Magnetic moments of Ho3Fe2Ga9 (C2/m)

The starting structure is that of Ho3Pt2Ga9 (Immm), with Pt replaced by Fe.

Method
VASP relaxed the atoms and the lattice in PBE, with PBE PAW potentials (Fe_pv, Ga_d, Ho_3), a 520 eV cutoff, Gaussian smearing of 0.1 eV and 4×4×3 k-points along the computed cell's own vectors. The spins are collinear and spin–orbit coupling is left out, so no moment has an orbital part. An atom's moment is the part within a sphere round it, so the atoms' moments needn't add up to the cell's. In a test, such moments on V to Ni lay typically 0.2 to 0.4 μB from measured ordered moments. In a test, a search of spin orders like the one below ended with antiparallel spins for three in four known antiferromagnets, and with parallel ones for seven in eight ferromagnets.

Computing times, on virtual CPUs of a shared Intel Xeon server
Method | k-points | Work | Runs | Total CPU time
PBE (VASP) | 4×4×3 | 1 cell of 28 atoms, relaxed | 10 | 18 h
A total includes any relaxation, mostly from another method's geometry, and further runs for band edges, spin states, other properties or references, whose cells and meshes can differ.

The relaxed crystal lies within 0.1 Å of the higher symmetry Immm. In a test of crystals so near a higher symmetry, about one in twenty had stopped over 1 meV per atom short of its minimum. The 4f electrons of Ho are frozen in the core, as in Ho³⁺, so no computed moment includes theirs. By Hund's rules the free ion has 10 μB, from spin and orbit together, and a crystal's field can lower that. The PBE formation energy is against the pure elements, each relaxed by the same method, and has no fitted corrections. In a test on known compounds, such values lay typically 0.05 eV per atom from measured enthalpies, and over 0.18 in one case of ten. It doesn't show whether the crystal is stable against other compounds.

Structure
The crystal is monoclinic (C2/m). Its 28-atom cell in extended XYZ format, in Å:
28
Lattice="2.1226 4.7093 -6.1531 2.1226 -4.7093 -6.1531 -8.4552 0 0.012" pbc="T T T"
Fe -4.219 1.661 -6.144
Fe 0.009 -1.661 -6.15
Fe 0.009 1.661 -6.15
Fe -4.219 -1.661 -6.144
Ga -2.105 0 -6.147
Ga -2.11 -1.297 -1.86
Ga -2.1 1.297 -10.434
Ga -2.11 1.297 -1.86
Ga -2.1 -1.297 -10.434
Ga -2.111 -2.04 -4.547
Ga -2.099 2.04 -7.748
Ga -2.111 2.04 -4.547
Ga -2.099 -2.04 -7.748
Ga 2.123 0 -6.153
Ga -6.338 -1.297 -1.854
Ga 2.128 1.297 -10.44
Ga -6.338 1.297 -1.854
Ga 2.128 -1.297 -10.44
Ga -6.339 -2.04 -4.541
Ga 2.129 2.04 -7.754
Ga -6.339 2.04 -4.541
Ga 2.129 -2.04 -7.754
Ho 0 0 0
Ho -4.212 0 -8.559
Ho -4.226 0 -3.729
Ho -4.228 0 0.006
Ho 0.016 0 -8.565
Ho 0.002 0 -3.735

Spin moments in μB, without the 4f electrons of Ho, in the same order of atoms:
PBE: 1.66 1.66 −1.66 −1.66 0.00 0.00 0.00 0.00 0.00 0.00 0.00 0.00 0.00 0.00 0.00 0.00 0.00 0.00 0.00 0.00 0.00 0.00 0.00 0.00 0.00 0.00 0.00 0.00

Results
Property | Method and value
Net spin moment of the 28-atom cell, without the 4f electrons of Ho | PBE gives 0.00 μB
Formation energy | PBE gives −0.458 eV/atom
Volume | PBE gives 17.49 Å³ per atom

In PBE the state given has antiparallel spins that cancel, and no gap or one of under 0.1 eV. Its spins started with sizes of 3 μB on Fe. The cell was doubled to hold this order. The crystal was first relaxed from a start with parallel spins, and two other patterns of signs were then tried at that geometry. The lower lay 19 meV per atom of Fe below the first state, so it was relaxed in its turn and is the one given. The first had parallel spins, with a net moment of 5.65 μB for this cell. An order that wasn't tried may lie lower. The relaxation kept the symmetry of the atoms and their starting spins. Any distortions of under 0.02 Å were then averaged out. The crystal started in the space group Immm and ended in C2/m. That change may belong to this one state at 0 K, and need not be seen in a sample.